Relaxed structures: WMo3C4

Biaxial strain was applied to WMo3C4 in the (001) plane. Positive strain is tensile. Indices refer to the conventional cell of the ordered crystal (Pmm2). On the hexagonal axes of the simpler crystal in which Mo and W aren't told apart, (001) is of the type {10-10}. The atoms and the rest of the lattice relaxed, so that the only stress is the imposed one.

WMo3C4 (Pmm2), +0.8% biaxial strain in the (001) plane, relaxed in r2SCAN (VASP):
{"group": "Pmm2", "cell": {"a": 2.847, "b": 5.881, "c": 5.025}, "sites": [["C", "1c", 0.5, 0, 0.168], ["C", "1d", 0.5, 0.5, 0.1662], ["C", "2h", 0.5, 0.2486, 0.6653], ["Mo", "1b", 0, 0.5, 0.4998], ["Mo", "2g", 0, 0.2503, 0.0007], ["W", "1a", 0, 0, 0.5005]]}

WMo3C4 (Pmm2), +0.8% biaxial strain in the (001) plane, relaxed in PBE (VASP):
{"group": "Pmm2", "cell": {"a": 2.854, "b": 5.887, "c": 5.033}, "sites": [["C", "1c", 0.5, 0, 0.1675], ["C", "1d", 0.5, 0.5, 0.1662], ["C", "2h", 0.5, 0.2489, 0.6656], ["Mo", "1b", 0, 0.5, 0.4998], ["Mo", "2g", 0, 0.2503, 0.0007], ["W", "1a", 0, 0, 0.5005]]}

WMo3C4 (Pmm2), +1.6% biaxial strain in the (001) plane, relaxed in r2SCAN (VASP):
{"group": "Pmm2", "cell": {"a": 2.869, "b": 5.927, "c": 5.002}, "sites": [["C", "1c", 0.5, 0, 0.1677], ["C", "1d", 0.5, 0.5, 0.1659], ["C", "2h", 0.5, 0.2483, 0.665], ["Mo", "1b", 0, 0.5, 0.5001], ["Mo", "2g", 0, 0.2503, 0.001], ["W", "1a", 0, 0, 0.5009]]}

WMo3C4 (Pmm2), +1.6% biaxial strain in the (001) plane, relaxed in PBE (VASP):
{"group": "Pmm2", "cell": {"a": 2.877, "b": 5.933, "c": 5.01}, "sites": [["C", "1c", 0.5, 0, 0.1672], ["C", "1d", 0.5, 0.5, 0.1659], ["C", "2h", 0.5, 0.2487, 0.6651], ["Mo", "1b", 0, 0.5, 0.5002], ["Mo", "2g", 0, 0.2504, 0.001], ["W", "1a", 0, 0, 0.501]]}

WMo3C4 (Pmm2), +2.4% biaxial strain in the (001) plane, relaxed in r2SCAN (VASP):
{"group": "Pmm2", "cell": {"a": 2.892, "b": 5.974, "c": 4.98}, "sites": [["C", "1c", 0.5, 0, 0.1675], ["C", "1d", 0.5, 0.5, 0.1657], ["C", "2h", 0.5, 0.2481, 0.6646], ["Mo", "1b", 0, 0.5, 0.5004], ["Mo", "2g", 0, 0.2503, 0.0013], ["W", "1a", 0, 0, 0.5012]]}

WMo3C4 (Pmm2), +2.4% biaxial strain in the (001) plane, relaxed in PBE (VASP):
{"group": "Pmm2", "cell": {"a": 2.9, "b": 5.98, "c": 4.987}, "sites": [["C", "1c", 0.5, 0, 0.167], ["C", "1d", 0.5, 0.5, 0.1657], ["C", "2h", 0.5, 0.2484, 0.6648], ["Mo", "1b", 0, 0.5, 0.5005], ["Mo", "2g", 0, 0.2504, 0.0013], ["W", "1a", 0, 0, 0.5013]]}

WMo3C4 (Pmm2), +2.4% biaxial strain in the (001) plane, other dimensions held, relaxed in r2SCAN (VASP):
{"group": "Pmm2", "cell": {"a": 2.892, "b": 5.974, "c": 5.053}, "sites": [["C", "1c", 0.5, 0, 0.1683], ["C", "1d", 0.5, 0.5, 0.166], ["C", "2h", 0.5, 0.248, 0.6649], ["Mo", "1b", 0, 0.5, 0.4998], ["Mo", "2g", 0, 0.2502, 0.0009], ["W", "1a", 0, 0, 0.5008]]}

WMo3C4 (Pmm2), +2.4% biaxial strain in the (001) plane, other dimensions held, relaxed in PBE (VASP):
{"group": "Pmm2", "cell": {"a": 2.9, "b": 5.98, "c": 5.057}, "sites": [["C", "1c", 0.5, 0, 0.1678], ["C", "1d", 0.5, 0.5, 0.166], ["C", "2h", 0.5, 0.2484, 0.6651], ["Mo", "1b", 0, 0.5, 0.4999], ["Mo", "2g", 0, 0.2503, 0.0009], ["W", "1a", 0, 0, 0.5008]]}
